MnFe3Ga4 (P4/mmm)

MnFe3Ga4 was derived from MnFe3Al4 (P4/mmm) by replacing Al by Ga.

Method
VASP relaxed the cell in PBEsol, with PBE PAW potentials (Mn_pv, Fe, Ga_d), a 500 eV cutoff, Gaussian smearing of 0.1 eV. A copy was also relaxed with the machine-learned potential MACE-MPA-0.

Computing times, on virtual CPUs of a shared AMD EPYC server
Method | k-points | One run
PBEsol (VASP) | 12×12×3 | not given
MACE-MPA-0 | n/a | under 1 s on 1 CPU
PBEsol+DMFT (w2dynamics) | 12×12×4 | 10 min on 8 CPUs
One run is the wall time to compute the 8-atom cell from scratch, at fixed geometry with those k-points, plus any analysis of its bands, orbitals and charges, which differs between methods. DMFT's k-points and times are for primitive cells, which can have fewer atoms, and one run covers its bands and all the iterations of its loop.

The formation energy's elemental references include antiferromagnetic fcc Mn. The anisotropy is the energy with the spins across an axis, as a mean over such directions, less that with them along it. Here that axis is the crystal's main axis of symmetry. It is the spin-orbit part alone, with no dipolar or shape energy, for a perfectly ordered crystal at 0 K, from the magnetic force theorem on a finer k-mesh than the one listed (in the first method, 23×23×6). In tests on 17 metals, PBEsol gave the measured sign for 16, but came within a factor of two for only 10. Bulk MnFe3Ga4 was computed with parallel spins. At its relaxed geometry under PBEsol, one antiparallel start ends about 35 meV per magnetic atom higher, and no other order was tried.

Properties
Method | Formation energy (eV/atom) | Spin moment per atom (μB) | Volume per atom (Å³) | Magnetocrystalline anisotropy (positive for an easy axis), in meV/atom
PBEsol | −0.136 | 0.47 | 11.86 | 0.045
MACE-MPA-0 | −0.084 | n/a | 12.84 | n/a

It has no band gap in PBEsol, and the states at the Fermi level are mainly Fe d. r2SCAN+rVV10 in our DFT code has no result, as it relaxes the crystal to another structure. The hybrid HSE06 in our DFT code has no result, as it relaxes the crystal to another structure. Dynamical mean-field theory (PBEsol+DMFT in w2dynamics; U = 6.6 eV and J = 0.82 eV on Fe d; U = 6 eV and J = 0.76 eV on Mn d) describes the paramagnet at 600 K. Such results depend on U and J. The paramagnet is a bad metal, in which d electrons of Mn scatter too strongly to form quasiparticles, so it has no mass enhancement. It has unscreened d moments of up to 2.3 μB.

Stability
At 0 K, PBEsol in our DFT code finds no imaginary vibration at the zone centre, though MACE-MPA-0 finds almost no stiffness against one strain.

Structure
{"space_group": "P4/mmm (No. 123)", "abc_angstrom": [2.86, 2.86, 11.591], "angles": [90, 90, 90], "sites": [["Ga", "2h", 0.5, 0.5, 0.1348], ["Ga", "2h", 0.5, 0.5, 0.3764], ["Mn", "1a", 0, 0, 0], ["Fe", "1b", 0, 0, 0.5], ["Fe", "2g", 0, 0, 0.2533]]}